Relaxed structures: Ga2Al4PAs5

In Ga2Al4PAs5, one As atom in 15 (site 5 of 5) was replaced by Si, Ge or Te. All runs used one cell of 36 atoms, in which the atoms and the lattice relaxed.

Ga2Al4PAs5 (P3m1), relaxed in LDA (Quantum ESPRESSO):
{"group": "P3m1", "cell": {"a": 3.941, "c": 19.493}, "sites": [["Al", "1a", 0, 0, 0.1645], ["Al", "1a", 0, 0, 0.8375], ["Al", "1b", "1/3", "2/3", 0.3329], ["Al", "1b", "1/3", "2/3", 0.669], ["As", "1a", 0, 0, 0.29], ["As", "1a", 0, 0, 0.6263], ["As", "1b", "1/3", "2/3", 0.1219], ["As", "1b", "1/3", "2/3", 0.4585], ["As", "1b", "1/3", "2/3", 0.7944], ["Ga", "1a", 0, 0, 0.5015], ["Ga", "1b", "1/3", "2/3", 0.9968], ["P", "1a", 0, 0, 0.9588]]}

Si substituting for As (site 5 of 5) in Ga2Al4PAs5 (P3m1), 1 in 15, relaxed in LDA (Quantum ESPRESSO):
{"group": "P31m", "cell": {"a": 6.817, "c": 19.542}, "sites": [["Al", "1a", 0, 0, 0.329], ["Al", "1a", 0, 0, 0.667], ["Al", "2b", "1/3", "2/3", 0.3302], ["Al", "2b", "1/3", "2/3", 0.6677], ["Al", "3c", 0, 0.6673, 0.8359], ["Al", "3c", 0, 0.672, 0.1625], ["As", "1a", 0, 0, 0.5416], ["As", "1a", 0, 0, 0.8787], ["As", "2b", "1/3", "2/3", 0.2051], ["As", "2b", "1/3", "2/3", 0.5424], ["As", "2b", "1/3", "2/3", 0.8778], ["As", "3c", 0, 0.667, 0.3742], ["As", "3c", 0, 0.6671, 0.7104], ["Ga", "1a", 0, 0, 0.0044], ["Ga", "2b", "1/3", "2/3", 0.0032], ["Ga", "3c", 0, 0.6657, 0.4978], ["P", "3c", 0, 0.6653, 0.0408], ["Si", "1a", 0, 0, 0.2061]]}

Ge substituting for As (site 5 of 5) in Ga2Al4PAs5 (P3m1), 1 in 15, relaxed in LDA (Quantum ESPRESSO):
{"group": "P31m", "cell": {"a": 6.821, "c": 19.549}, "sites": [["Al", "1a", 0, 0, 0.3299], ["Al", "1a", 0, 0, 0.6669], ["Al", "2b", "1/3", "2/3", 0.3304], ["Al", "2b", "1/3", "2/3", 0.6677], ["Al", "3c", 0, 0.6674, 0.8357], ["Al", "3c", 0, 0.6702, 0.1621], ["As", "1a", 0, 0, 0.5416], ["As", "1a", 0, 0, 0.8786], ["As", "2b", "1/3", "2/3", 0.2052], ["As", "2b", "1/3", "2/3", 0.5425], ["As", "2b", "1/3", "2/3", 0.8776], ["As", "3c", 0, 0.6667, 0.3744], ["As", "3c", 0, 0.6672, 0.7103], ["Ga", "1a", 0, 0, 0.0042], ["Ga", "2b", "1/3", "2/3", 0.0028], ["Ga", "3c", 0, 0.6655, 0.4982], ["Ge", "1a", 0, 0, 0.2063], ["P", "3c", 0, 0.6651, 0.0405]]}

Te substituting for As (site 5 of 5) in Ga2Al4PAs5 (P3m1), 1 in 15, relaxed in LDA (Quantum ESPRESSO):
{"group": "P31m", "cell": {"a": 6.892, "c": 19.507}, "sites": [["Al", "1a", 0, 0, 0.3326], ["Al", "1a", 0, 0, 0.6577], ["Al", "2b", "1/3", "2/3", 0.3317], ["Al", "2b", "1/3", "2/3", 0.6668], ["Al", "3c", 0, 0.3318, 0.1647], ["Al", "3c", 0, 0.3632, 0.8436], ["As", "1a", 0, 0, 0.1219], ["As", "1a", 0, 0, 0.4589], ["As", "2b", "1/3", "2/3", 0.1239], ["As", "2b", "1/3", "2/3", 0.4575], ["As", "2b", "1/3", "2/3", 0.7929], ["As", "3c", 0, 0.3328, 0.2904], ["As", "3c", 0, 0.3375, 0.6244], ["Ga", "1a", 0, 0, 0.9957], ["Ga", "2b", "1/3", "2/3", 0.9989], ["Ga", "3c", 0, 0.3349, 0.4981], ["P", "3c", 0, 0.3377, 0.9622], ["Te", "1a", 0, 0, 0.7953]]}
